Relaxed structures: Sr3Ti2O7

In Sr3Ti2O7, one O atom in 28 (site 1 of 3) was replaced by P, S or Se. All runs used one cell of 48 atoms, in which the atoms and the lattice relaxed.

Sr3Ti2O7 (I4/mmm), relaxed in r2SCAN+rVV10:
{"group": "I4/mmm", "cell": {"a": 3.891, "c": 20.289}, "sites": [["O", "2b", 0, 0, 0.5], ["O", "4e", 0, 0, 0.3062], ["O", "8g", 0, 0.5, 0.0961], ["Sr", "2a", 0, 0, 0], ["Sr", "4e", 0, 0, 0.1844], ["Ti", "4e", 0, 0, 0.4024]]}

P substituting for O (site 1 of 3) in Sr3Ti2O7 (I4/mmm), 1 in 28, spin-polarized, relaxed in HSE06:
48
Lattice="7.783 0.0024 0.0179 -0.0024 -7.8677 0.0016 -1.97 -1.9654 -10.4112" pbc="T T T"
Sr 2.003 -5.747 -10.397
O -0.033 -4.006 -10.377
Sr 2.006 -2.089 -10.401
O 5.821 -7.885 -8.358
O 3.884 -5.914 -8.429
O 1.947 -3.959 -8.413
O 5.811 -3.954 -8.397
Ti 3.897 -3.891 -8.354
O 3.875 -1.988 -8.416
Ti 3.941 -7.834 -8.341
Ti -0.01 -3.869 -8.347
O 1.927 -7.872 -8.197
O 0.001 -2.043 -8.249
Ti 0.045 -7.777 -8.074
O -0.009 -5.918 -8.107
Sr 2.01 -5.811 -6.593
Sr 5.833 -1.961 -6.556
Sr 5.807 -5.847 -6.516
Sr 1.95 -1.989 -6.544
O 3.953 -7.874 -6.419
O -0.029 -3.914 -6.353
O 3.882 -3.936 -6.421
O -0.145 -8.012 -6.226
O 1.994 -6.029 -4.2
O 2.001 -1.963 -4.061
O 5.799 -5.869 -4.001
O 5.798 -2.008 -3.971
Sr 3.896 -7.838 -3.877
Sr -0.103 -3.891 -3.89
Sr 3.932 -3.895 -3.856
Sr -0.06 -7.861 -3.826
Ti 1.883 -5.805 -2.343
O 1.91 -3.948 -2.316
O 1.934 -7.947 -2.183
O -0.012 -5.911 -2.166
Ti 1.944 -1.907 -2.153
O 3.878 -5.895 -2.107
Ti 5.821 -1.939 -2.054
O 5.813 -7.895 -2.004
Ti 5.776 -5.862 -1.999
O 5.83 -3.94 -1.961
O -0.013 -1.986 -2.031
O 3.888 -2.008 -1.969
P 1.967 -5.917 -0.005
O 5.809 -5.933 -0.018
Sr 7.725 -3.785 -0.001
O 5.854 -1.959 0.007
Sr 7.715 -0.107 -0.008

P substituting for O (site 1 of 3) in Sr3Ti2O7 (I4/mmm), 1 in 28, spin-polarized, relaxed in PBEsol:
48
Lattice="7.773 0.0032 0.0341 -0.0032 -7.8332 0.0033 -1.9895 -1.9546 -10.3528" pbc="T T T"
Sr 1.986 -5.732 -10.325
Sr 1.986 -2.071 -10.326
O 5.824 -7.843 -8.356
O 3.872 -5.873 -8.377
O 1.931 -3.932 -8.372
O 3.864 -1.965 -8.357
Ti 3.933 -7.813 -8.3
Ti -0.019 -3.864 -8.283
Ti 3.886 -3.887 -8.303
O 5.799 -3.927 -8.334
O 0.006 -2.013 -8.19
O 1.932 -7.834 -8.094
O -0.003 -5.875 -8.071
Ti 0.056 -7.761 -8.018
Sr 2.008 -5.78 -6.553
Sr 5.789 -5.842 -6.468
Sr 1.957 -2 -6.498
Sr 5.81 -1.949 -6.506
O 3.985 -7.832 -6.354
O 3.852 -3.914 -6.355
O -0.032 -3.896 -6.301
O -0.225 -7.952 -6.172
O 1.964 -6.023 -4.185
O 1.995 -1.942 -4.05
O 5.742 -5.824 -3.974
O 5.782 -2.007 -3.958
Sr -0.108 -3.867 -3.862
Sr -0.056 -7.848 -3.797
Sr 3.871 -7.82 -3.842
Sr 3.909 -3.87 -3.819
Ti 1.871 -5.793 -2.321
O 1.878 -3.918 -2.296
O -0.051 -5.883 -2.159
O 1.904 -7.894 -2.148
O 3.829 -5.864 -2.063
Ti 1.938 -1.906 -2.096
O 5.784 -7.846 -1.984
Ti 5.768 -5.849 -1.992
O -0.029 -1.971 -2.019
Ti 5.809 -1.941 -2.03
O 5.804 -3.913 -1.926
O 3.872 -1.994 -1.944
P 1.964 -5.887 0.006
O 5.772 -5.906 0.008
Sr 7.717 -3.779 0.004
O 1.928 -2.033 0.009
O 5.852 -1.94 0.019
Sr 7.711 -0.101 -0.003

P substituting for O (site 1 of 3) in Sr3Ti2O7 (I4/mmm), 1 in 28, spin-polarized, relaxed in r2SCAN:
48
Lattice="7.8023 0.0025 0.0171 -0.0025 -7.8759 0.0017 -1.9738 -1.9674 -10.4331" pbc="T T T"
O -0.031 -4.002 -10.421
Ti 3.946 -7.851 -8.374
O 5.838 -7.889 -8.378
O 3.895 -5.913 -8.448
O 1.95 -3.959 -8.435
O 5.829 -3.954 -8.421
Ti -0.008 -3.876 -8.353
Ti 3.907 -3.906 -8.375
O 3.886 -1.984 -8.437
O 0.002 -2.038 -8.258
O 1.935 -7.878 -8.221
Ti 0.044 -7.791 -8.096
O -0.008 -5.916 -8.141
Sr 2.015 -5.826 -6.609
Sr 1.964 -1.989 -6.556
Sr 5.842 -1.962 -6.569
Sr 5.819 -5.864 -6.532
O 3.959 -7.882 -6.421
O -0.027 -3.924 -6.364
O 3.894 -3.938 -6.426
O -0.148 -8.006 -6.233
O 1.983 -6.024 -4.214
O 1.999 -1.972 -4.077
O 5.808 -5.874 -4.014
O 5.815 -2.007 -3.994
Sr 3.901 -7.86 -3.884
Sr -0.083 -3.893 -3.897
Sr 3.935 -3.895 -3.866
Sr -0.047 -7.879 -3.832
Ti 1.904 -5.816 -2.339
O 1.918 -3.945 -2.303
O 1.94 -7.947 -2.19
O -0.019 -5.914 -2.16
O 3.879 -5.899 -2.111
Ti 1.949 -1.913 -2.127
Ti 5.836 -1.949 -2.063
O 5.827 -7.896 -2.005
Ti 5.806 -5.876 -2.017
O 5.844 -3.94 -1.967
O -0.015 -1.985 -2.031
O 3.901 -2.005 -1.977
P 1.967 -5.932 -0.003
O 5.818 -5.934 -0.01
Sr 3.985 -3.794 0.01
Sr 7.742 -3.796 -0.004
O 5.867 -1.961 0.007
Sr 3.991 -0.125 0.009
Sr 7.729 -0.113 -0.008

P substituting for O (site 1 of 3) in Sr3Ti2O7 (I4/mmm), 1 in 28, spin-polarized, relaxed in r2SCAN+rVV10:
48
Lattice="7.7799 0.0018 0.0176 -0.0017 -7.8386 0.0016 -1.9687 -1.958 -10.4073" pbc="T T T"
Ti 3.928 -7.824 -8.356
O 5.827 -7.848 -8.351
O 3.886 -5.88 -8.424
O 1.944 -3.936 -8.415
Ti 3.894 -3.898 -8.354
O 5.814 -3.93 -8.406
O 3.877 -1.97 -8.421
Ti -0.01 -3.866 -8.331
O 1.935 -7.838 -8.214
O 0.004 -2.018 -8.228
Ti 0.039 -7.767 -8.08
O -0.007 -5.88 -8.137
Sr 2.004 -5.807 -6.592
Sr 5.803 -5.842 -6.514
Sr 1.961 -1.981 -6.536
Sr 5.822 -1.957 -6.547
O 3.943 -7.848 -6.399
O 3.885 -3.914 -6.407
O -0.03 -3.91 -6.345
O -0.133 -7.948 -6.212
O 1.992 -5.97 -4.207
O 1.985 -1.967 -4.071
O 5.787 -5.851 -4.008
O 5.802 -1.99 -3.989
Sr 3.891 -7.831 -3.877
Sr -0.075 -3.875 -3.889
Sr 3.916 -3.883 -3.861
Sr -0.049 -7.852 -3.821
Ti 1.897 -5.802 -2.331
O 1.914 -3.919 -2.277
O 1.934 -7.899 -2.194
O -0.019 -5.882 -2.16
O 3.869 -5.87 -2.092
Ti 5.819 -1.951 -2.054
Ti 1.943 -1.912 -2.111
O 5.812 -7.852 -1.993
Ti 5.787 -5.86 -2.016
O 5.827 -3.917 -1.965
O -0.016 -1.971 -2.02
O 3.889 -1.989 -1.974
P 1.957 -5.908 -0.003
O 5.812 -5.896 -0.007
Sr 3.971 -3.787 0.009
Sr 7.717 -3.789 -0.004
O 1.94 -2.012 0.005
O 5.847 -1.955 0.006
Sr 3.979 -0.125 0.01
Sr 7.704 -0.116 -0.007

S substituting for O (site 1 of 3) in Sr3Ti2O7 (I4/mmm), 1 in 28, relaxed in HSE06:
{"group": "C2/m", "cell": {"a": 11.03, "b": 11.023, "c": 10.764, "beta": 104.93}, "sites": [["O", "2b", 0, 0.5, 0], ["O", "4e", 0.25, 0.25, 0], ["O", "4i", 0.0939, 0.5, 0.3824], ["O", "4i", 0.1085, 0, 0.401], ["O", "8j", 0.0709, 0.1248, 0.7873], ["O", "8j", 0.0762, 0.3751, 0.8093], ["O", "8j", 0.1525, 0.2524, 0.6128], ["O", "8j", 0.1734, 0.3756, 0.1921], ["O", "8j", 0.1791, 0.1265, 0.2075], ["S", "2a", 0, 0, 0], ["Sr", "4g", 0, 0.259, 0], ["Sr", "4i", 0.1552, 0.5, 0.6296], ["Sr", "4i", 0.1661, 0, 0.6335], ["Sr", "4i", 0.241, 0.5, 0.0003], ["Sr", "8j", 0.0921, 0.254, 0.3722], ["Ti", "4i", 0.0471, 0.5, 0.1955], ["Ti", "4i", 0.0504, 0, 0.2239], ["Ti", "8j", 0.2035, 0.2527, 0.8008]]}

S substituting for O (site 1 of 3) in Sr3Ti2O7 (I4/mmm), 1 in 28, relaxed in PBEsol:
{"group": "C2/m", "cell": {"a": 10.996, "b": 10.993, "c": 10.717, "beta": 104.86}, "sites": [["O", "2b", 0, 0.5, 0], ["O", "4e", 0.25, 0.25, 0], ["O", "4i", 0.0941, 0.5, 0.3844], ["O", "4i", 0.1055, 0, 0.4032], ["O", "8j", 0.0722, 0.1257, 0.789], ["O", "8j", 0.077, 0.3754, 0.8096], ["O", "8j", 0.1525, 0.2524, 0.6111], ["O", "8j", 0.1727, 0.3753, 0.1917], ["O", "8j", 0.1783, 0.1256, 0.2085], ["S", "2a", 0, 0, 0], ["Sr", "4g", 0, 0.2589, 0], ["Sr", "4i", 0.1539, 0.5, 0.6294], ["Sr", "4i", 0.1644, 0, 0.6344], ["Sr", "4i", 0.2409, 0.5, 0.9996], ["Sr", "8j", 0.0928, 0.254, 0.3721], ["Ti", "4i", 0.048, 0.5, 0.1956], ["Ti", "4i", 0.0549, 0, 0.224], ["Ti", "8j", 0.2011, 0.2511, 0.8011]]}

S substituting for O (site 1 of 3) in Sr3Ti2O7 (I4/mmm), 1 in 28, relaxed in r2SCAN:
{"group": "C2/m", "cell": {"a": 11.05, "b": 11.045, "c": 10.789, "beta": 104.89}, "sites": [["O", "2b", 0, 0.5, 0], ["O", "4e", 0.25, 0.25, 0], ["O", "4i", 0.0941, 0.5, 0.3834], ["O", "4i", 0.107, 0, 0.4017], ["O", "8j", 0.0717, 0.1253, 0.7883], ["O", "8j", 0.0765, 0.3752, 0.8095], ["O", "8j", 0.1525, 0.2522, 0.612], ["O", "8j", 0.1731, 0.3755, 0.1918], ["O", "8j", 0.1787, 0.1261, 0.2078], ["S", "2a", 0, 0, 0], ["Sr", "4g", 0, 0.2592, 0], ["Sr", "4i", 0.1549, 0.5, 0.6294], ["Sr", "4i", 0.1652, 0, 0.6337], ["Sr", "4i", 0.2408, 0.5, 0.0001], ["Sr", "8j", 0.0924, 0.2538, 0.3722], ["Ti", "4i", 0.0475, 0.5, 0.1956], ["Ti", "4i", 0.0519, 0, 0.2234], ["Ti", "8j", 0.2026, 0.252, 0.8012]]}

S substituting for O (site 1 of 3) in Sr3Ti2O7 (I4/mmm), 1 in 28, relaxed in r2SCAN+rVV10:
{"group": "C2/m", "cell": {"a": 11.013, "b": 11.011, "c": 10.757, "beta": 104.84}, "sites": [["O", "2b", 0, 0.5, 0], ["O", "4e", 0.25, 0.25, 0], ["O", "4i", 0.0942, 0.5, 0.384], ["O", "4i", 0.1051, 0, 0.4021], ["O", "8j", 0.0724, 0.1257, 0.7894], ["O", "8j", 0.0769, 0.3754, 0.8095], ["O", "8j", 0.1526, 0.2522, 0.6116], ["O", "8j", 0.1727, 0.3753, 0.1915], ["O", "8j", 0.1783, 0.1257, 0.2082], ["S", "2a", 0, 0, 0], ["Sr", "4g", 0, 0.259, 0], ["Sr", "4i", 0.154, 0.5, 0.629], ["Sr", "4i", 0.1641, 0, 0.6336], ["Sr", "4i", 0.2409, 0.5, 0.9998], ["Sr", "8j", 0.0929, 0.2538, 0.3724], ["Ti", "4i", 0.048, 0.5, 0.1955], ["Ti", "4i", 0.0544, 0, 0.2233], ["Ti", "8j", 0.2013, 0.2512, 0.8014]]}

Se substituting for O (site 1 of 3) in Sr3Ti2O7 (I4/mmm), 1 in 28, relaxed in HSE06:
48
Lattice="7.8143 0.0054 0.0061 -0.0054 -7.8143 -0.0061 -1.9632 -1.9632 -10.4709" pbc="T T T"
Sr 2.049 -5.755 -10.466
O 3.886 -5.858 -8.459
O 1.946 -3.919 -8.459
O 5.838 -3.917 -8.476
O 3.887 -1.967 -8.476
Ti 3.963 -7.806 -8.376
Ti 3.919 -3.886 -8.408
Ti -0.001 -3.841 -8.376
O 5.807 -7.818 -8.271
O -0.013 -1.998 -8.271
O 1.926 -7.82 -8.181
O -0.015 -5.879 -8.181
Ti 0.055 -7.749 -8.069
Sr 2.026 -5.778 -6.641
Sr 5.827 -5.813 -6.563
Sr 1.991 -1.978 -6.563
Sr 5.842 -1.963 -6.588
O 3.917 -3.887 -6.478
O 3.917 -7.844 -6.417
O -0.039 -3.888 -6.417
O -0.113 -7.917 -6.244
O 2.05 -5.755 -4.239
O 5.833 -5.824 -4.059
O 1.981 -1.971 -4.059
O 5.839 -1.966 -3.992
Sr 3.924 -7.854 -3.914
Sr -0.05 -3.881 -3.914
Sr 3.914 -3.891 -3.882
Sr -0.09 -7.895 -3.841
Ti 1.88 -5.924 -2.414
O 1.951 -7.794 -2.302
O 0.011 -5.853 -2.302
O 3.944 -5.85 -2.204
O 1.955 -3.861 -2.204
Ti 5.787 -5.862 -2.1
Ti 1.943 -2.018 -2.1
Ti 5.837 -1.968 -2.062
O 5.865 -7.809 -2.017
O 5.869 -3.887 -1.994
O -0.005 -1.94 -2.017
O 3.918 -1.936 -1.994
Se 1.95 -5.855 -0.006
O 5.857 -5.852 -0.002
Sr 7.705 -3.79 0.001
O 1.952 -1.947 -0.002
O 5.859 -1.945 0
Sr 4.014 -0.1 0.001
Sr 7.706 -0.098 -0.003

Se substituting for O (site 1 of 3) in Sr3Ti2O7 (I4/mmm), 1 in 28, relaxed in PBEsol:
48
Lattice="7.7906 0.0041 0.0043 -0.0041 -7.7906 -0.0043 -1.9545 -1.9545 -10.4252" pbc="T T T"
O 3.88 -5.836 -8.43
O 1.946 -3.902 -8.43
Ti 3.907 -3.875 -8.373
O 5.828 -3.901 -8.445
O 3.881 -1.954 -8.445
Ti 3.941 -7.784 -8.344
Ti -0.002 -3.841 -8.344
O 1.936 -7.794 -8.152
O 5.808 -7.791 -8.235
O -0.011 -5.846 -8.152
O -0.008 -1.975 -8.235
Ti 0.044 -7.738 -8.028
Sr 2.021 -5.761 -6.621
Sr 5.824 -1.958 -6.558
Sr 5.808 -5.798 -6.535
Sr 1.985 -1.974 -6.535
O 3.912 -7.816 -6.371
O -0.034 -3.87 -6.371
O 3.908 -3.874 -6.431
O -0.109 -7.891 -6.193
O 2.04 -5.742 -4.242
O 5.815 -5.807 -4.059
O 1.975 -1.967 -4.059
O 5.82 -1.962 -3.995
Sr 3.916 -7.828 -3.895
Sr -0.046 -3.866 -3.895
Sr 3.906 -3.876 -3.868
Sr -0.085 -7.867 -3.814
Ti 1.891 -5.891 -2.406
O 1.946 -7.783 -2.28
O -0.001 -5.836 -2.28
O 3.917 -5.835 -2.198
O 1.947 -3.865 -2.198
Ti 5.784 -5.841 -2.086
Ti 1.941 -1.998 -2.086
Ti 5.824 -1.959 -2.054
O 5.845 -7.789 -2.002
O 5.848 -3.88 -1.98
O -0.007 -1.937 -2.002
O 3.902 -1.934 -1.98
Se 1.946 -5.836 -0.004
O 5.839 -5.836 -0.003
Sr 4.001 -3.781 -0.001
Sr 7.683 -3.78 -0.001
O 1.946 -1.943 -0.003
O 5.843 -1.939 0
Sr 4.002 -0.099 -0.001
Sr 7.684 -0.098 -0.001

Se substituting for O (site 1 of 3) in Sr3Ti2O7 (I4/mmm), 1 in 28, relaxed in r2SCAN:
48
Lattice="7.8293 0.0044 0.0053 -0.0044 -7.8293 -0.0053 -1.9656 -1.9656 -10.497" pbc="T T T"
Sr 2.055 -5.765 -10.495
O 3.897 -5.867 -8.485
O 1.953 -3.924 -8.485
O 5.854 -3.922 -8.499
O 3.898 -1.967 -8.499
Ti 3.965 -7.823 -8.4
Ti -0.002 -3.855 -8.4
Ti 3.924 -3.896 -8.431
O 5.827 -7.831 -8.291
O -0.011 -1.994 -8.291
O 1.939 -7.833 -8.211
O -0.013 -5.882 -8.211
Ti 0.051 -7.77 -8.093
Sr 2.027 -5.794 -6.658
Sr 5.838 -5.828 -6.579
Sr 1.993 -1.982 -6.579
Sr 5.852 -1.968 -6.603
O 3.926 -3.895 -6.484
O 3.926 -7.855 -6.425
O -0.034 -3.895 -6.425
O -0.103 -7.923 -6.253
O 2.045 -5.776 -4.255
O 5.847 -5.838 -4.078
O 1.982 -1.974 -4.078
O 5.851 -1.97 -4.014
Sr 3.933 -7.866 -3.922
Sr -0.046 -3.887 -3.922
Sr 3.923 -3.897 -3.895
Sr -0.083 -7.903 -3.849
Ti 1.892 -5.928 -2.414
O 1.956 -7.816 -2.295
O 0.004 -5.864 -2.295
O 3.945 -5.862 -2.211
O 1.958 -3.875 -2.211
Ti 5.807 -5.872 -2.099
Ti 1.948 -2.014 -2.099
Ti 5.851 -1.97 -2.069
O 5.875 -7.827 -2.018
O 5.879 -3.896 -1.998
O -0.006 -1.945 -2.018
O 3.924 -1.942 -1.998
Se 1.954 -5.867 -0.005
O 5.869 -5.864 -0.005
Sr 7.719 -3.799 0
O 1.957 -1.952 -0.005
O 5.871 -1.949 0.001
Sr 4.022 -0.102 0
Sr 7.721 -0.1 -0.003

Se substituting for O (site 1 of 3) in Sr3Ti2O7 (I4/mmm), 1 in 28, relaxed in r2SCAN+rVV10:
48
Lattice="7.8004 0.0033 0.0037 -0.0033 -7.8004 -0.0037 -1.956 -1.956 -10.4657" pbc="T T T"
O 3.887 -5.843 -8.463
O 1.949 -3.905 -8.463
O 5.835 -3.905 -8.476
O 3.888 -1.957 -8.476
Ti 3.942 -7.796 -8.38
Ti -0.003 -3.851 -8.38
Ti 3.909 -3.884 -8.407
O 5.814 -7.801 -8.264
O -0.008 -1.978 -8.264
O 1.94 -7.804 -8.199
O -0.011 -5.852 -8.199
Ti 0.04 -7.752 -8.071
Sr 2.014 -5.779 -6.639
Sr 5.817 -5.808 -6.558
Sr 1.985 -1.976 -6.558
Sr 5.829 -1.964 -6.58
O 3.913 -3.88 -6.458
O 3.913 -7.822 -6.401
O -0.03 -3.879 -6.401
O -0.088 -7.881 -6.228
O 2.024 -5.769 -4.247
O 5.828 -5.819 -4.07
O 1.974 -1.965 -4.07
O 5.83 -1.963 -4.009
Sr 3.923 -7.835 -3.913
Sr -0.042 -3.87 -3.913
Sr 3.915 -3.878 -3.888
Sr -0.073 -7.866 -3.836
Ti 1.901 -5.892 -2.403
O 1.951 -7.794 -2.274
O -0.001 -5.842 -2.274
O 3.925 -5.841 -2.209
O 1.952 -3.868 -2.209
Ti 5.8 -5.849 -2.092
Ti 1.944 -1.993 -2.092
Ti 5.833 -1.96 -2.06
O 5.853 -7.798 -2.008
O 5.855 -3.884 -1.991
O -0.006 -1.94 -2.008
O 3.909 -1.938 -1.991
Se 1.948 -5.845 -0.004
O 5.847 -5.843 -0.002
Sr 4.004 -3.788 0
Sr 7.694 -3.788 -0.001
O 1.95 -1.946 -0.002
O 5.85 -1.943 -0.001
Sr 4.005 -0.099 -0.001
Sr 7.695 -0.098 -0.002
